Relaxed structures: W2MoVTe8

One point defect at a time was put into W2MoVTe8: W vacancy; Te interstitial. The perfect cell has 24 atoms. Its lattice was held, and the atoms relaxed.

W2MoVTe8 (Imm2), spin-polarized, relaxed in rVV10:
{"group": "Imm2", "cell": {"a": 3.604, "b": 28.172, "c": 6.267}, "sites": [["Mo", "2b", 0, 0.5, 0.3299], ["Te", "4d", 0, 0.0641, 0.6641], ["Te", "4d", 0, 0.1853, 0.3325], ["Te", "4d", 0, 0.3148, 0.3331], ["Te", "4d", 0, 0.4372, 0.6712], ["V", "2a", 0, 0, 0.3367], ["W", "4d", 0, 0.2499, 0.6658]]}

W2MoVTe8 (started in Imm2), spin-polarized, relaxed in r2SCAN+rVV10:
{"group": "Cm", "cell": {"a": 7.119, "b": 28.202, "c": 3.547, "beta": 119.88}, "sites": [["Mo", "2a", 0.1701, 0.5, 0.6698], ["Te", "4b", 0.1671, 0.3136, 0.6672], ["Te", "4b", 0.1675, 0.1864, 0.6677], ["Te", "4b", 0.3295, 0.0622, 0.3295], ["Te", "4b", 0.3345, 0.4367, 0.3343], ["V", "2a", 0.1639, 0, 0.6637], ["W", "4b", 0.3343, 0.25, 0.3345]]}

A neutral W vacancy in W2MoVTe8 (Imm2), 24-atom cell, spin-polarized, relaxed in rVV10:
23
Lattice="-7.2082 0 0 -3.6041 0 6.2674 -1.8021 14.0858 -3.1337" pbc="T T T"
V -3.607 14.08 -2.108
Te -9.01 12.315 -1.074
Te -5.408 12.312 -1.073
W -1.801 7.047 -0.877
V -5.404 -0.001 1.024
Te -9.01 5.09 1.049
Te -5.406 5.311 1.048
Te -5.406 8.78 1.041
Te -9.011 9.011 1.042
Mo -9.013 14.084 1.065
W -7.35 7.051 2.012
W -3.462 7.051 2.013
Te -7.209 1.765 2.06
Te -3.605 1.769 2.06
Te -10.816 12.278 2.107
Te -7.206 12.278 2.106
Mo -3.603 0 4.195
Te -10.809 5.305 4.18
Te -7.208 5.305 4.178
Te -10.794 8.773 4.193
Te -7.227 8.772 4.194
Te -9.011 1.808 5.239
Te -5.407 1.803 5.237

A neutral W vacancy in W2MoVTe8 (Imm2), 24-atom cell, spin-polarized, relaxed in r2SCAN+rVV10:
23
Lattice="-7.093 0 0 -3.5465 0 6.1726 -1.7733 14.1008 -3.0863" pbc="T T T"
V -3.549 14.095 -2.075
Te -8.866 12.345 -1.055
Te -5.321 12.343 -1.053
W -1.773 7.056 -0.86
V -5.318 -0.001 1.011
Te -8.866 5.132 1.033
Te -5.32 5.346 1.039
Te -5.319 8.76 1.032
Te -8.866 8.986 1.028
Mo -8.868 14.098 1.048
Te -7.094 1.75 2.033
Te -3.546 1.753 2.033
W -7.234 7.059 1.982
W -3.404 7.058 1.982
Te -10.642 12.315 2.065
Te -7.091 12.314 2.064
Mo -3.546 0 4.133
Te -10.638 5.343 4.117
Te -7.092 5.342 4.115
Te -10.619 8.75 4.131
Te -7.115 8.75 4.132
Te -8.866 1.785 5.15
Te -5.321 1.781 5.148

A neutral Te interstitial in W2MoVTe8 (Imm2), 24-atom cell, spin-polarized, relaxed in rVV10:
25
Lattice="-7.2082 0 0 -3.6041 0 6.2674 -1.8021 14.0858 -3.1337" pbc="T T T"
Te -4.443 14.041 -2.78
V -7.162 14.041 -2.098
Te -8.958 12.221 -1.182
W -5.386 7.015 -1.114
W -1.793 6.995 -1.118
Te -5.555 12.041 -0.948
V -3.573 14.041 -0.402
Mo -8.643 14.041 0.914
Te -8.993 5.173 0.974
Te -5.397 5.176 0.963
Te -9.012 8.812 0.965
Te -5.374 8.801 0.984
Mo -5.634 14.041 1.055
Te -7.129 11.816 1.829
Te -7.156 1.776 1.952
W -7.2 7.002 2.016
W -3.584 6.983 2.02
Te -10.778 12.347 1.958
Te -3.753 1.956 2.186
Te -10.78 5.196 4.118
Te -7.21 5.185 4.099
Te -10.804 8.821 4.097
Te -7.191 8.824 4.108
Te -5.327 2.181 4.963
Te -8.976 1.65 5.092
